Relaxed structures: Hf6CrSn2

Biaxial strain was applied to Hf6CrSn2 in the (10-10) plane. Positive strain is tensile. Indices refer to the conventional cell of the ordered crystal (P-62m). The atoms and the rest of the lattice relaxed, so that the only stress is the imposed one.

Hf6CrSn2 (P-62m), relaxed in PBEsol (VASP):
{"group": "P-62m", "cell": {"a": 7.842, "c": 3.437}, "sites": [["Cr", "1a", 0, 0, 0], ["Hf", "3f", 0, 0.622, 0], ["Hf", "3g", 0, 0.2457, 0.5], ["Sn", "2d", "1/3", "2/3", 0.5]]}

Hf6CrSn2 (P-62m), relaxed in LDA (GPAW):
{"group": "P-62m", "cell": {"a": 7.749, "c": 3.421}, "sites": [["Cr", "1a", 0, 0, 0], ["Hf", "3f", 0, 0.6195, 0], ["Hf", "3g", 0, 0.2453, 0.5], ["Sn", "2d", "1/3", "2/3", 0.5]]}

Hf6CrSn2 (P-62m), relaxed in r2SCAN+rVV10 (VASP):
{"group": "P-62m", "cell": {"a": 7.896, "c": 3.453}, "sites": [["Cr", "1a", 0, 0, 0], ["Hf", "3f", 0, 0.6225, 0], ["Hf", "3g", 0, 0.2454, 0.5], ["Sn", "2d", "1/3", "2/3", 0.5]]}

Hf6CrSn2 (P-62m), relaxed in MS1 (VASP):
{"group": "P-62m", "cell": {"a": 7.917, "c": 3.404}, "sites": [["Cr", "1a", 0, 0, 0], ["Hf", "3f", 0, 0.6235, 0], ["Hf", "3g", 0, 0.2456, 0.5], ["Sn", "2d", "1/3", "2/3", 0.5]]}

Hf6CrSn2 (P-62m), +1.2% biaxial strain in the (10-10) plane, relaxed in r2SCAN (VASP):
{"group": "Amm2", "cell": {"a": 3.529, "b": 13.426, "c": 7.974}, "sites": [["Cr", "2a", 0, 0, 0.9855], ["Hf", "2a", 0, 0, 0.388], ["Hf", "2b", 0.5, 0, 0.7514], ["Hf", "4d", 0, 0.1883, 0.8106], ["Hf", "4e", 0.5, 0.1179, 0.1262], ["Sn", "4e", 0.5, 0.1686, 0.5008]]}

Hf6CrSn2 (P-62m), +1.2% biaxial strain in the (10-10) plane, relaxed in PBEsol (VASP):
{"group": "Amm2", "cell": {"a": 3.477, "b": 13.385, "c": 7.937}, "sites": [["Cr", "2a", 0, 0, 0.9895], ["Hf", "2a", 0, 0, 0.3843], ["Hf", "2b", 0.5, 0, 0.7515], ["Hf", "4d", 0, 0.1881, 0.8107], ["Hf", "4e", 0.5, 0.1197, 0.1261], ["Sn", "4e", 0.5, 0.1681, 0.5006]]}

Hf6CrSn2 (P-62m), +2.4% biaxial strain in the (10-10) plane, relaxed in r2SCAN (VASP):
{"group": "Amm2", "cell": {"a": 3.571, "b": 13.282, "c": 8.068}, "sites": [["Cr", "2a", 0, 0, 0.9823], ["Hf", "2a", 0, 0, 0.3874], ["Hf", "2b", 0.5, 0, 0.753], ["Hf", "4d", 0, 0.1891, 0.8105], ["Hf", "4e", 0.5, 0.1169, 0.1267], ["Sn", "4e", 0.5, 0.1682, 0.5015]]}

Hf6CrSn2 (P-62m), +2.4% biaxial strain in the (10-10) plane, relaxed in PBEsol (VASP):
{"group": "Amm2", "cell": {"a": 3.518, "b": 13.233, "c": 8.032}, "sites": [["Cr", "2a", 0, 0, 0.9861], ["Hf", "2a", 0, 0, 0.3842], ["Hf", "2b", 0.5, 0, 0.7526], ["Hf", "4d", 0, 0.1885, 0.8104], ["Hf", "4e", 0.5, 0.1184, 0.127], ["Sn", "4e", 0.5, 0.168, 0.5012]]}

Hf6CrSn2 (P-62m), +3.6% biaxial strain in the (10-10) plane, relaxed in r2SCAN (VASP):
{"group": "Amm2", "cell": {"a": 3.613, "b": 13.148, "c": 8.163}, "sites": [["Cr", "2a", 0, 0, 0.9801], ["Hf", "2a", 0, 0, 0.3857], ["Hf", "2b", 0.5, 0, 0.7554], ["Hf", "4d", 0, 0.1902, 0.8106], ["Hf", "4e", 0.5, 0.1163, 0.1266], ["Sn", "4e", 0.5, 0.1674, 0.5022]]}

Hf6CrSn2 (P-62m), +3.6% biaxial strain in the (10-10) plane, relaxed in PBEsol (VASP):
{"group": "Amm2", "cell": {"a": 3.559, "b": 13.1, "c": 8.126}, "sites": [["Cr", "2a", 0, 0, 0.9837], ["Hf", "2a", 0, 0, 0.3829], ["Hf", "2b", 0.5, 0, 0.7545], ["Hf", "4d", 0, 0.1893, 0.8105], ["Hf", "4e", 0.5, 0.1176, 0.1272], ["Sn", "4e", 0.5, 0.1674, 0.5018]]}

Hf6CrSn2 (P-62m), +3.6% biaxial strain in the (10-10) plane, relaxed in LDA (GPAW):
{"group": "Amm2", "cell": {"a": 3.547, "b": 12.934, "c": 8.024}, "sites": [["Cr", "2a", 0, 0, 0.9848], ["Hf", "2a", 0, 0, 0.3841], ["Hf", "2b", 0.5, 0, 0.7563], ["Hf", "4d", 0, 0.1905, 0.8087], ["Hf", "4e", 0.5, 0.1178, 0.1272], ["Sn", "4e", 0.5, 0.1673, 0.5016]]}

Hf6CrSn2 (P-62m), +3.6% biaxial strain in the (10-10) plane, relaxed in r2SCAN+rVV10 (VASP):
{"group": "Amm2", "cell": {"a": 3.577, "b": 13.169, "c": 8.181}, "sites": [["Cr", "2a", 0, 0, 0.9804], ["Hf", "2a", 0, 0, 0.385], ["Hf", "2b", 0.5, 0, 0.7538], ["Hf", "4d", 0, 0.1896, 0.811], ["Hf", "4e", 0.5, 0.1167, 0.1272], ["Sn", "4e", 0.5, 0.1676, 0.5022]]}

Hf6CrSn2 (P-62m), +3.6% biaxial strain in the (10-10) plane, relaxed in MS1 (VASP):
{"group": "Amm2", "cell": {"a": 3.525, "b": 13.199, "c": 8.201}, "sites": [["Cr", "2a", 0, 0, 0.9812], ["Hf", "2a", 0, 0, 0.3836], ["Hf", "2b", 0.5, 0, 0.7524], ["Hf", "4d", 0, 0.1881, 0.8114], ["Hf", "4e", 0.5, 0.1171, 0.1279], ["Sn", "4e", 0.5, 0.1681, 0.5021]]}

Hf6CrSn2 (P-62m), +3.6% biaxial strain in the (10-10) plane, other dimensions held, relaxed in r2SCAN (VASP):
{"group": "Amm2", "cell": {"a": 3.613, "b": 13.647, "c": 8.163}, "sites": [["Cr", "2a", 0, 0, 0.9821], ["Hf", "2a", 0, 0, 0.3858], ["Hf", "2b", 0.5, 0, 0.7525], ["Hf", "4d", 0, 0.1862, 0.8133], ["Hf", "4e", 0.5, 0.1156, 0.1252], ["Sn", "4e", 0.5, 0.1686, 0.5012]]}

Hf6CrSn2 (P-62m), +3.6% biaxial strain in the (10-10) plane, other dimensions held, relaxed in PBEsol (VASP):
{"group": "Amm2", "cell": {"a": 3.559, "b": 13.585, "c": 8.126}, "sites": [["Cr", "2a", 0, 0, 0.9859], ["Hf", "2a", 0, 0, 0.3816], ["Hf", "2b", 0.5, 0, 0.7521], ["Hf", "4d", 0, 0.1854, 0.8138], ["Hf", "4e", 0.5, 0.1172, 0.1255], ["Sn", "4e", 0.5, 0.1683, 0.501]]}
